Computed properties of TiHfC2 (P3m1)

This crystal was modelled from TiSiC2 (P3m1; itself made from SiC by substitution) by replacing Si by Hf.

We optimised the atoms and lattice with plane-wave PBEsol in GPAW, keeping the symmetry. For comparison we relaxed it with the machine-learned potential SevenNet-l3i5 and r2SCAN+rVV10 (VASP).

Computing times, on virtual CPUs of a shared server
Method | k-points | One run
PBEsol (GPAW) | 13×13×7 | 3.1 min on 2 CPUs
r2SCAN+rVV10 (VASP) | 13×13×7 | not given
SevenNet-l3i5 | n/a | under 1 s on 1 CPU
One run is the wall time to compute the 4-atom cell from scratch, at fixed geometry with those k-points, plus any analysis of its bands, orbitals and charges, which differs between methods.

The cell's proportions changed by 30% as it relaxed. The relaxed crystal lies within 0.1 Å of the higher symmetry P-6m2. In a test of crystals so near a higher symmetry, about one in twenty had stopped over 1 meV per atom short of its minimum. The density of states is a broadened average over interpolated bands, and can be 20% or more from the value at the Fermi level itself. The formation energy's elemental references include diamond-cubic C.

The crystal is trigonal (P3m1). Its primitive cell in JSON:
{"lattice_angstrom": [[3.7192, 0.0, 0.0], [-1.8596, 3.2209, 0.0], [0.0, 0.0, 4.4508]], "species": ["C", "C", "Hf", "Ti"], "fractional": [[0.3333, 0.6667, 0.9445], [0.6667, 0.3333, 0.4379], [0.6667, 0.3333, 0.9347], [0.3333, 0.6667, 0.4329]]}

Property | Method and value
Formation energy (eV/atom) | PBEsol gives −0.583, SevenNet-l3i5 gives −0.674, r2SCAN+rVV10 gives −0.791
Volume per atom (Å³) | PBEsol gives 13.33, SevenNet-l3i5 gives 13.69, r2SCAN+rVV10 gives 13.45
Bulk modulus (GPa) | SevenNet-l3i5 gives 184
Density of states at E_F (states/eV per atom) | PBEsol gives 0.11, r2SCAN+rVV10 gives 0.09

It has no band gap in PBEsol, and the states at the Fermi level are mainly Ti d and Hf d.

At 0 K, SevenNet-l3i5 finds no imaginary vibration in a supercell of 32 atoms.